Relaxed structures from a DFT study of 2H-MoS2 (P63/mmc) with Br on 6.25% of the S sites (2.3×10²¹ cm⁻³); bulk layered crystal, periodic array of neutral dopants, at the undoped r2SCAN+rVV10 lattice

They can include metastable forms, forms that only their symmetry keeps from distorting, and reference structures, such as a clean host or a free molecule. Many lattices were held, and may come from another functional.

A doped cell at another concentration (1 Br, 24 Mo and 47 S atoms, net moment 0.8 μB), relaxed in r2SCAN+rVV10 on the undoped crystal's lattice:
72
Lattice="0 10.9923 0 -9.5196 5.4962 0 0 0 12.4361" pbc="T T T"
S -1.587 0.916 1.537
S -6.345 3.663 1.541
S -3.174 3.665 1.54
S 0 3.664 1.537
S -7.933 6.412 1.537
S -4.759 6.412 1.541
S -1.587 6.413 1.541
S -6.345 9.161 1.54
S -3.174 9.159 1.541
S 0 9.159 1.54
S -7.933 11.91 1.541
S -4.761 11.908 1.541
Mo -3.174 1.833 3.097
Mo 0 1.832 3.096
Mo -4.76 4.58 3.1
Mo -1.588 4.581 3.097
Mo -6.345 7.329 3.097
Mo -3.173 7.328 3.1
Mo 0 7.328 3.1
Mo -7.932 10.077 3.097
Mo -4.76 10.076 3.1
Mo -1.587 10.075 3.097
Mo -6.346 12.824 3.1
Mo -7.933 15.571 3.097
S -6.347 3.664 4.659
S -3.173 3.664 4.658
S 0 3.669 4.651
S -7.929 6.41 4.651
S -4.76 6.413 4.659
S -1.587 6.412 4.659
S -6.347 9.16 4.658
S -3.173 9.16 4.659
S 0 9.161 4.658
S -7.932 11.908 4.659
S -4.76 11.909 4.659
S -1.591 11.906 4.651
Br 0 1.832 7.494
S -4.751 4.575 7.786
S -1.597 4.607 7.777
S -6.318 7.324 7.777
S -3.173 7.328 7.784
S 0 7.338 7.786
S -7.922 10.103 7.777
S -4.769 10.071 7.786
S -1.605 10.053 7.777
S -6.346 12.824 7.784
S -3.202 12.82 7.777
S -7.915 15.55 7.777
Mo -6.341 3.661 9.344
Mo -3.164 3.659 9.339
Mo 0 3.716 9.331
Mo -7.888 6.386 9.331
Mo -4.754 6.409 9.344
Mo -1.587 6.419 9.344
Mo -6.356 9.155 9.339
Mo -3.179 9.157 9.344
Mo 0 9.171 9.339
Mo -7.933 11.915 9.344
Mo -4.765 11.905 9.344
Mo -1.632 11.882 9.331
S 0 1.832 10.825
S -7.925 4.585 10.901
S -4.75 4.574 10.901
S -1.578 4.585 10.901
S -6.346 7.319 10.901
S -3.173 7.328 10.907
S 0 7.34 10.901
S -7.941 10.081 10.901
S -4.77 10.071 10.901
S -1.595 10.081 10.901
S -6.346 12.824 10.907
S -3.173 12.815 10.901

A doped cell at another concentration (1 Br, 24 Mo and 47 S atoms, net moment 1 μB), relaxed in r2SCAN+rVV10 on the undoped crystal's lattice:
72
Lattice="0 10.9923 0 -9.5196 5.4962 0 0 0 12.4361" pbc="T T T"
S -1.589 0.916 1.535
S -6.345 3.664 1.539
S -3.176 3.665 1.537
S -0.001 3.666 1.535
S -7.934 6.413 1.534
S -4.759 6.411 1.539
S -1.588 6.414 1.539
S -6.345 9.162 1.537
S -3.176 9.159 1.538
S -0.001 9.159 1.537
S -7.933 11.911 1.538
S -4.762 11.909 1.539
Mo -3.176 1.834 3.094
Mo -0.001 1.833 3.092
Mo -4.761 4.581 3.098
Mo -1.589 4.582 3.094
Mo -6.346 7.329 3.093
Mo -3.175 7.328 3.098
Mo -0.001 7.328 3.097
Mo -7.932 10.079 3.092
Mo -4.76 10.077 3.097
Mo -1.588 10.074 3.092
Mo -6.347 12.826 3.098
Mo -7.934 15.571 3.093
S 0 3.672 4.644
S -7.93 6.41 4.645
S -1.593 11.904 4.644
S -6.348 3.665 4.657
S -3.174 3.664 4.655
S -4.761 6.413 4.657
S -1.588 6.413 4.656
S -6.348 9.16 4.655
S -3.173 9.16 4.655
S -0.001 9.161 4.655
S -7.933 11.908 4.655
S -4.761 11.909 4.656
Br -0.073 1.874 7.451
S -7.915 4.577 7.8
S -4.759 4.58 7.796
S -1.606 4.611 7.773
S -6.334 7.315 7.8
S -3.178 7.328 7.787
S 0 7.337 7.783
S -7.917 10.102 7.779
S -4.768 10.072 7.783
S -1.601 10.05 7.779
S -6.348 12.828 7.787
S -3.21 12.825 7.773
Mo -3.165 3.659 9.34
Mo -0.008 3.702 9.311
Mo -1.587 6.419 9.342
Mo -6.35 9.159 9.342
Mo -3.179 9.158 9.342
Mo -0.001 9.164 9.342
Mo -7.934 11.915 9.342
Mo -4.766 11.905 9.342
Mo -1.623 11.896 9.311
Mo -7.871 6.376 9.4
Mo -4.747 6.413 9.357
Mo -6.34 14.645 9.357
S -9.518 7.327 10.828
S -4.745 4.572 10.909
S -1.571 4.58 10.895
S -6.321 7.333 10.927
S -3.163 7.333 10.91
S -0.001 7.333 10.902
S -7.946 10.075 10.89
S -4.765 10.074 10.902
S -1.592 10.088 10.89
S -6.345 12.813 10.91
S -3.165 12.811 10.895
S -7.924 15.548 10.927

A doped cell (Mo8S15Br), relaxed in r2SCAN+rVV10 on the undoped crystal's lattice:
{"group": "P3m1", "cell": {"a": 6.346, "c": 12.436}, "sites": [["Br", "1b", "1/3", "2/3", 0.3973], ["Mo", "1a", 0, 0, 0.2473], ["Mo", "1b", "1/3", "2/3", 0.7513], ["Mo", "3d", 0.3331, 0.1665, 0.7516], ["Mo", "3d", 0.5036, 0.0073, 0.2473], ["S", "1a", 0, 0, 0.626], ["S", "1a", 0, 0, 0.877], ["S", "1b", "1/3", "2/3", 0.1261], ["S", "3d", 0.0004, 0.5002, 0.8768], ["S", "3d", 0.3329, 0.1664, 0.3728], ["S", "3d", 0.3354, 0.1677, 0.1214], ["S", "3d", 0.5004, 0.0009, 0.6263]]}
